Relaxed structures: Nb2CuC

Films of Nb2CuC with (11-20) faces were cut to different thicknesses. Each has the bulk's composition, and bare surfaces. The in-plane lattice was held at the bulk's, and all atoms relaxed.

The (11-20) surface of Nb2CuC (P63/mmc), 4.7 Å film, relaxed in r2SCAN:
24
Lattice="13.1681 0 0 0 5.4208 0 0 0 16.1102" pbc="T T F"
C 0 2.71 6.542
C 6.584 2.71 6.542
Nb 1.066 0.966 6.575
Nb 5.518 0.966 6.575
Nb 7.65 4.455 6.575
Nb 12.102 4.455 6.575
Cu 9.876 0.454 6.863
Cu 3.292 4.966 6.863
C 0 0 8.055
C 6.584 0 8.055
Cu 3.292 1.791 8.055
Nb 7.878 1.865 8.055
Nb 11.874 1.865 8.055
Nb 1.294 3.556 8.055
Nb 5.29 3.556 8.055
Cu 9.876 3.63 8.055
Cu 9.876 0.454 9.247
Cu 3.292 4.966 9.247
Nb 1.066 0.966 9.535
Nb 5.518 0.966 9.535
Nb 7.65 4.455 9.535
Nb 12.102 4.455 9.535
C 0 2.71 9.568
C 6.584 2.71 9.568

The (11-20) surface of Nb2CuC (P63/mmc), 4.7 Å film, relaxed in PBEsol:
24
Lattice="13.0633 0 0 0 5.387 0 0 0 16.1102" pbc="T T F"
C 0 2.694 6.547
C 6.532 2.694 6.547
Nb 1.072 0.96 6.592
Nb 5.46 0.96 6.592
Nb 7.603 4.427 6.592
Nb 11.992 4.427 6.592
Cu 9.797 0.501 6.85
Cu 3.266 4.886 6.85
C 0 0 8.055
C 6.532 0 8.055
Cu 3.266 1.758 8.055
Nb 7.806 1.848 8.055
Nb 11.789 1.848 8.055
Nb 1.275 3.539 8.055
Nb 5.257 3.539 8.055
Cu 9.797 3.629 8.055
Cu 9.797 0.501 9.26
Cu 3.266 4.886 9.26
Nb 1.072 0.96 9.519
Nb 5.46 0.96 9.519
Nb 7.603 4.427 9.519
Nb 11.992 4.427 9.519
C 0 2.694 9.564
C 6.532 2.694 9.564

The (11-20) surface of Nb2CuC (P63/mmc), 6.2 Å film, relaxed in r2SCAN:
32
Lattice="13.1681 0 0 0 5.4208 0 0 0 17.6653" pbc="T T F"
Nb 1.076 0.98 6.51
Nb 5.508 0.98 6.51
Nb 7.66 4.441 6.51
Nb 12.092 4.441 6.51
C 0 2.71 6.557
C 6.584 2.71 6.557
Cu 9.876 0.311 7.608
Cu 3.292 2.034 7.615
Cu 9.876 3.387 7.615
Cu 3.292 5.11 7.608
C 0 0 8.029
C 6.584 0 8.029
Nb 7.812 1.826 8.12
Nb 11.94 1.826 8.12
Nb 1.228 3.595 8.12
Nb 5.356 3.595 8.12
Nb 1.228 0.885 9.545
Nb 5.356 0.885 9.545
Nb 7.812 4.536 9.545
Nb 11.94 4.536 9.545
C 0 2.71 9.636
C 6.584 2.71 9.636
Cu 9.876 0.677 10.05
Cu 3.292 4.744 10.05
Cu 3.292 2.399 10.057
Cu 9.876 3.022 10.057
C 0 0 11.108
C 6.584 0 11.108
Nb 7.66 1.731 11.155
Nb 12.092 1.731 11.155
Nb 1.076 3.69 11.155
Nb 5.508 3.69 11.155

The (11-20) surface of Nb2CuC (P63/mmc), 6.2 Å film, relaxed in PBEsol:
32
Lattice="13.0633 0 0 0 5.387 0 0 0 17.6653" pbc="T T F"
Nb 1.075 0.969 6.528
Nb 5.456 0.969 6.528
Nb 7.607 4.419 6.528
Nb 11.988 4.419 6.528
C 0 2.694 6.566
C 6.532 2.694 6.566
Cu 9.797 0.314 7.61
Cu 3.266 2.028 7.622
Cu 9.797 3.359 7.622
Cu 3.266 5.073 7.61
C 0 0 8.037
C 6.532 0 8.037
Nb 7.745 1.809 8.123
Nb 11.85 1.809 8.123
Nb 1.214 3.578 8.123
Nb 5.318 3.578 8.123
Nb 1.214 0.884 9.542
Nb 5.318 0.884 9.542
Nb 7.745 4.503 9.542
Nb 11.85 4.503 9.542
C 0 2.694 9.628
C 6.532 2.694 9.628
Cu 9.797 0.666 10.044
Cu 3.266 4.721 10.044
Cu 3.266 2.38 10.055
Cu 9.797 3.007 10.055
C 0 0 11.099
C 6.532 0 11.099
Nb 7.607 1.725 11.137
Nb 11.988 1.725 11.137
Nb 1.075 3.662 11.137
Nb 5.456 3.662 11.137

The (11-20) surface of Nb2CuC (P63/mmc), 7.8 Å film, relaxed in r2SCAN:
40
Lattice="13.1681 0 0 0 5.4208 0 0 0 19.2204" pbc="T T F"
Nb 1.125 0.977 6.537
Nb 5.459 0.977 6.537
C 0 2.71 6.492
C 6.584 2.71 6.492
Nb 7.709 4.444 6.537
Nb 12.043 4.444 6.537
Cu 9.876 0.259 7.63
Cu 3.292 5.162 7.63
Cu 3.292 2.062 7.861
Cu 9.876 3.359 7.861
Nb 7.766 1.792 8.026
Nb 11.987 1.792 8.026
Nb 1.182 3.629 8.026
Nb 5.402 3.629 8.026
C 0 0 8.053
C 6.584 0 8.053
Nb 1.27 0.851 9.61
Nb 5.314 0.851 9.61
Cu 9.876 1.611 9.61
C 0 2.71 9.61
C 6.584 2.71 9.61
Cu 3.292 3.81 9.61
Nb 7.854 4.57 9.61
Nb 11.898 4.57 9.61
C 0 0 11.168
C 6.584 0 11.168
Nb 7.766 1.792 11.194
Nb 11.987 1.792 11.194
Nb 1.182 3.629 11.194
Nb 5.402 3.629 11.194
Cu 3.292 2.062 11.36
Cu 9.876 3.359 11.36
Cu 9.876 0.259 11.59
Cu 3.292 5.162 11.59
Nb 1.125 0.977 12.683
Nb 5.459 0.977 12.683
C 0 2.71 12.729
C 6.584 2.71 12.729
Nb 7.709 4.444 12.683
Nb 12.043 4.444 12.683

The (11-20) surface of Nb2CuC (P63/mmc), 7.8 Å film, relaxed in PBEsol:
40
Lattice="13.0633 0 0 0 5.387 0 0 0 19.2204" pbc="T T F"
C 0 2.694 6.496
C 6.532 2.694 6.496
Nb 1.126 0.969 6.559
Nb 5.406 0.969 6.559
Nb 7.657 4.418 6.559
Nb 11.938 4.418 6.559
Cu 9.797 0.265 7.693
Cu 3.266 5.122 7.693
Cu 3.266 2.049 7.817
Cu 9.797 3.338 7.817
Nb 7.698 1.784 8.031
Nb 11.896 1.784 8.031
Nb 1.167 3.603 8.031
Nb 5.365 3.603 8.031
C 0 0 8.066
C 6.532 0 8.066
Nb 1.264 0.858 9.61
Nb 5.268 0.858 9.61
Cu 9.797 1.685 9.61
C 0 2.694 9.61
C 6.532 2.694 9.61
Cu 3.266 3.702 9.61
Nb 7.796 4.529 9.61
Nb 11.799 4.529 9.61
C 0 0 11.154
C 6.532 0 11.154
Nb 7.698 1.784 11.19
Nb 11.896 1.784 11.19
Nb 1.167 3.603 11.19
Nb 5.365 3.603 11.19
Cu 3.266 2.049 11.404
Cu 9.797 3.338 11.404
Cu 9.797 0.265 11.527
Cu 3.266 5.122 11.527
Nb 1.126 0.969 12.662
Nb 5.406 0.969 12.662
C 0 2.694 12.725
C 6.532 2.694 12.725
Nb 7.657 4.418 12.662
Nb 11.938 4.418 12.662
